Relaxed structures: GaSb

The amount of Ge in GaSb was varied, by putting it in place of one Ga atom in cells of 32, 16 and 8 atoms. In each cell the atoms and the lattice relaxed.

Ge substituting for Ga in GaSb (F-43m), 6.25% Ge, relaxed in PBEsol (VASP):
{"group": "I-43m", "cell": {"a": 12.269}, "sites": [["Ga", "6b", 0, 0, 0.5], ["Ga", "24g", 0.0016, 0.2505, 0.7495], ["Ge", "2a", 0, 0, 0], ["Sb", "8c", 0.127, 0.127, 0.127], ["Sb", "24g", 0.1245, 0.3749, 0.3749]]}

Ge substituting for Ga in GaSb (F-43m), 12.5% Ge, relaxed in PBEsol (VASP):
{"group": "F-43m", "cell": {"a": 12.296}, "sites": [["Ga", "4b", 0, 0, 0.5], ["Ga", "24g", 0.0024, 0.25, 0.75], ["Ge", "4a", 0, 0, 0], ["Sb", "16e", 0.1245, 0.1245, 0.6245], ["Sb", "16e", 0.1274, 0.1274, 0.1274]]}

Ge substituting for Ga in GaSb (F-43m), 25% Ge, relaxed in PBEsol (VASP):
{"group": "P-43m", "cell": {"a": 6.169}, "sites": [["Ga", "3c", 0, 0.5, 0.5], ["Ge", "1a", 0, 0, 0], ["Sb", "4e", 0.2541, 0.2541, 0.2541]]}
